Crystal record: Ru3Si2 (P-6m2)

This crystal was derived from Ru3Ge2 (P-6m2; itself made from Co3Ge2 by substitution) by replacing Ge by Si.

Structure relaxed by r2SCAN in the program VASP. Relaxed separately: PBEsol (Quantum ESPRESSO), the machine-learned potential PET-OMat-S and LDA (VASP).

Computing times, on virtual CPUs of a shared Intel Xeon server
Method | k-points | One run
r2SCAN (VASP) | 10×10×7 | not given
r2SCAN (GPAW) | 10×10×7 | 2.5 min on 2 CPUs
PBEsol (Quantum ESPRESSO) | 10×10×7 | not given
LDA (VASP) | 10×10×7 | not given
r2SCAN+rVV10 (VASP) | 10×10×7 | not given
PET-OMat-S | n/a | under 1 s on 1 CPU
One run is the wall time to compute the 5-atom cell from scratch, at fixed geometry with those k-points, plus any analysis of its bands, orbitals and charges, which differs between methods.

A machine-learned potential finds that this structure, once disturbed, distorts and gains at least 90 meV per atom. The density of states is a broadened average over interpolated bands, and can be 20% or more from the value at the Fermi level itself.

Property | Method and value
Formation energy (eV/atom) | r2SCAN gives −0.121, PBEsol gives −0.142, PET-OMat-S gives −0.124, LDA gives −0.118
Volume per atom (Å³) | r2SCAN gives 14.62, PBEsol gives 14.40, PET-OMat-S gives 14.84, LDA gives 14.23
Bulk modulus (GPa) | PET-OMat-S gives 218
Density of states at E_F (states/eV per atom) | r2SCAN gives 0.93, PBEsol gives 1.01, LDA gives 0.99

It has no band gap in r2SCAN, and the states at the Fermi level are mainly Ru d.

At 0 K, PET-OMat-S finds it unstable, with imaginary vibration at the zone centre (down to 134i cm⁻¹).

The crystal is hexagonal, P-6m2 (No. 187), with a = 4.029 Å, c = 5.199 Å. Its sites are Si 1a (0, 0, 0), 1d (1/3, 2/3, 1/2); Ru 2i (2/3, 1/3, 0.233), 1b (0, 0, 1/2).